Relaxed structures: MgTi2O5

In MgTi2O5, every Ti atom was replaced by Si or Zr. Each began in the structure of MgTi2O5, and the atoms and the lattice relaxed within its symmetry.

MgTi2O5 (Cmcm), relaxed in r2SCAN+rVV10:
{"group": "Cmcm", "cell": {"a": 3.724, "b": 9.704, "c": 9.985}, "sites": [["Mg", "4c", 0, 0.1963, 0.75], ["O", "4c", 0, 0.2172, 0.25], ["O", "8f", 0, 0.0466, 0.6133], ["O", "8f", 0, 0.3139, 0.5622], ["Ti", "8f", 0, 0.1329, 0.0671]]}

MgSi2O5 (Cmcm), relaxed in r2SCAN+rVV10:
{"group": "Cmcm", "cell": {"a": 3.187, "b": 9.865, "c": 9.591}, "sites": [["Mg", "4c", 0, 0.1999, 0.75], ["O", "4c", 0, 0.1757, 0.25], ["O", "8f", 0, 0.0577, 0.6055], ["O", "8f", 0, 0.3313, 0.5615], ["Si", "8f", 0, 0.1081, 0.0751]]}

MgZr2O5 (Cmcm), relaxed in r2SCAN:
{"group": "Cmcm", "cell": {"a": 3.975, "b": 10.375, "c": 10.458}, "sites": [["Mg", "4c", 0, 0.1851, 0.75], ["O", "4c", 0, 0.231, 0.25], ["O", "8f", 0, 0.0486, 0.6138], ["O", "8f", 0, 0.3048, 0.569], ["Zr", "8f", 0, 0.1369, 0.0691]]}

MgZr2O5 (Cmcm), relaxed in r2SCAN+rVV10:
{"group": "Cmcm", "cell": {"a": 3.967, "b": 10.357, "c": 10.427}, "sites": [["Mg", "4c", 0, 0.1854, 0.75], ["O", "4c", 0, 0.2318, 0.25], ["O", "8f", 0, 0.0487, 0.6141], ["O", "8f", 0, 0.3049, 0.5691], ["Zr", "8f", 0, 0.1369, 0.0692]]}

MgSi2O5 (Cmcm), held on the lattice of MgTi2O5, relaxed in r2SCAN:
{"group": "Cmcm", "cell": {"a": 3.729, "b": 9.725, "c": 10.014}, "sites": [["Mg", "4c", 0, 0.1923, 0.75], ["O", "4c", 0, 0.2018, 0.25], ["O", "8f", 0, 0.0431, 0.6041], ["O", "8f", 0, 0.3098, 0.546], ["Si", "8f", 0, 0.1302, 0.0537]]}

MgSi2O5 (Cmcm), held on the lattice of MgTi2O5, relaxed in r2SCAN+rVV10:
{"group": "Cmcm", "cell": {"a": 3.724, "b": 9.704, "c": 9.985}, "sites": [["Mg", "4c", 0, 0.1924, 0.75], ["O", "4c", 0, 0.2015, 0.25], ["O", "8f", 0, 0.0433, 0.6044], ["O", "8f", 0, 0.3101, 0.5462], ["Si", "8f", 0, 0.1302, 0.0542]]}
